Computed properties of CsLaHf2O6 (P4/mmm)

This crystal was derived from KYHf2O6 (P4/mmm; itself made from SrTiO3 by substitution) by replacing K by Cs, then replacing Y by La.

We optimised the atoms and lattice with plane-wave PBE in VASP, keeping the symmetry. We then ran the hybrid HSE06@PBE (GPAW) on the result. For comparison we relaxed it with the machine-learned potential MACE-MPA-0.

Computing times, on virtual CPUs of a shared server
Method | k-points | One run
PBE (VASP) | 6×6×3 | not given
SCAN (VASP) | 6×6×3 | not given
HSE06@PBE (GPAW) | 3×3×2 | 4.7 min on 2 CPUs
MACE-MPA-0 | n/a | under 1 s on 1 CPU
One run is the wall time to compute the 10-atom cell from scratch, at fixed geometry with those k-points, plus any analysis of its bands, orbitals and charges, which differs between methods.

A machine-learned potential finds that this structure, once disturbed, distorts and gains at least 8 meV per atom. The HSE06@PBE k-mesh misses a band edge, which was reached by a step of 0.22 eV along the PBE bands.

Method | Band gap (eV) | Formation energy (eV/atom) | Volume per atom (Å³) | Bulk modulus (GPa)
PBE | 3.25 | −3.228 | 14.47 | n/a
HSE06@PBE | 4.97 | n/a | n/a | n/a
MACE-MPA-0 | n/a | −3.370 | 14.49 | 169

In PBE the gap is indirect; the valence edge is mainly O p; the conduction edge is mainly Hf d and La d.

At 0 K, PBE finds it unstable, with imaginary vibration at the zone centre (down to 73i cm⁻¹).

The crystal is tetragonal (P4/mmm). Its primitive cell in JSON:
{"lattice_angstrom": [[4.1676, 0.0, 0.0], [0.0, 4.1676, 0.0], [0.0, 0.0, 8.3338]], "species": ["O", "O", "O", "O", "O", "O", "Cs", "La", "Hf", "Hf"], "fractional": [[0.0, 0.5, 0.213], [0.5, 0.0, 0.213], [0.5, 0.5, 0.0], [0.0, 0.5, 0.787], [0.5, 0.0, 0.787], [0.5, 0.5, 0.5], [0.0, 0.0, 0.5], [0.0, 0.0, 0.0], [0.5, 0.5, 0.2483], [0.5, 0.5, 0.7517]]}